CrRh6Sn (P4/mmm)

The starting structure is a calculated one from the Alexandria database (agm005762284).

Structure relaxed by PBEsol in the program VASP. Also run on that structure: rSCAN (GPAW). Relaxed separately: the machine-learned potential PET-OMat-S.

Computing times, on virtual CPUs of a shared Intel Xeon server
Method | k-points | One run
PBEsol (VASP) | 9×9×5 | not given
rSCAN (GPAW) | 9×9×5 | 5.2 min on 8 CPUs
PET-OMat-S | n/a | under 1 s on 1 CPU
PBEsol+DMFT (w2dynamics) | 10×10×6 | not given
One run is the wall time to compute the 8-atom cell from scratch, at fixed geometry with those k-points, plus any analysis of its bands, orbitals and charges, which differs between methods. DMFT's k-points and times are for primitive cells, which can have fewer atoms, and one run covers its bands and all the iterations of its loop.

The density of states is a broadened average over interpolated bands, and can be 20% or more from the value at the Fermi level itself. The spins were started parallel, and another order may lie lower.

The crystal is tetragonal (P4/mmm). Its primitive cell in extended XYZ format, in Å:
8
Lattice="3.8108 0 0 0 3.8108 0 0 0 7.6722" pbc="T T T"
Cr 0 0 0
Rh 1.905 1.905 0
Rh 1.905 1.905 3.836
Rh 0 1.905 1.785
Rh 0 1.905 5.887
Rh 1.905 0 1.785
Rh 1.905 0 5.887
Sn 0 0 3.836

Property | PBEsol | PET-OMat-S | rSCAN
Formation energy (eV/atom) | −0.215 | −0.205 | n/a
Spin moment per atom (μB) | 0.07 | n/a | 0.13
Volume per atom (Å³) | 13.93 | 14.45 | n/a
Bulk modulus (GPa) | n/a | 210 | n/a
Density of states at E_F (states/eV per atom) | 0.77 | n/a | 0.75

It has no band gap in PBEsol, and the states at the Fermi level are mainly Rh d. Dynamical mean-field theory (PBEsol+DMFT in w2dynamics; U = 4.5 eV and J = 0.7 eV on Cr d; U = 4.5 eV and J = 0.67 eV on Rh d) describes the paramagnet at 600 K. Such results depend on U and J. The paramagnet is a Fermi liquid. It has a mass enhancement of 1.5 and unscreened d moments of up to 0.9 μB.

At 0 K, PET-OMat-S finds no imaginary vibration in a supercell of 32 atoms.